Relaxed structures: GaB3N4

In GaB3N4 at 3 GPa, every N atom was replaced by P or As. Each began in the structure of GaB3N4, and the atoms and the lattice relaxed at 3 GPa within its symmetry.

GaB3P4 (Imm2), at 3 GPa, relaxed in r2SCAN+rVV10 (VASP):
{"group": "Imm2", "cell": {"a": 3.326, "b": 13.417, "c": 5.884}, "sites": [["B", "2b", 0, 0.5, 0.0001], ["B", "4d", 0, 0.2497, 0.0046], ["Ga", "2a", 0, 0, 0.987], ["P", "2a", 0, 0, 0.6298], ["P", "2b", 0, 0.5, 0.6999], ["P", "4d", 0, 0.2508, 0.3371]]}

GaB3P4 (Imm2), at 3 GPa, relaxed in rev-vdW-DF2 (VASP):
{"group": "Imm2", "cell": {"a": 3.337, "b": 13.131, "c": 5.911}, "sites": [["B", "2b", 0, 0.5, 0.0009], ["B", "4d", 0, 0.2494, 0.9941], ["Ga", "2a", 0, 0, 0.0147], ["P", "2a", 0, 0, 0.3721], ["P", "2b", 0, 0.5, 0.3005], ["P", "4d", 0, 0.2507, 0.6617]]}

GaB3As4 (Imm2), at 3 GPa, relaxed in r2SCAN+rVV10 (VASP):
{"group": "Imm2", "cell": {"a": 3.488, "b": 13.677, "c": 6.16}, "sites": [["As", "2a", 0, 0, 0.6322], ["As", "2b", 0, 0.5, 0.6975], ["As", "4d", 0, 0.2512, 0.3368], ["B", "2b", 0, 0.5, 0.9998], ["B", "4d", 0, 0.2493, 0.0044], ["Ga", "2a", 0, 0, 0.9881]]}

GaB3As4 (Imm2), at 3 GPa, relaxed in rev-vdW-DF2 (VASP):
{"group": "Imm2", "cell": {"a": 3.513, "b": 13.375, "c": 6.207}, "sites": [["As", "2a", 0, 0, 0.3698], ["As", "2b", 0, 0.5, 0.3029], ["As", "4d", 0, 0.2513, 0.6621], ["B", "2b", 0, 0.5, 0.0011], ["B", "4d", 0, 0.2487, 0.9944], ["Ga", "2a", 0, 0, 0.0133]]}
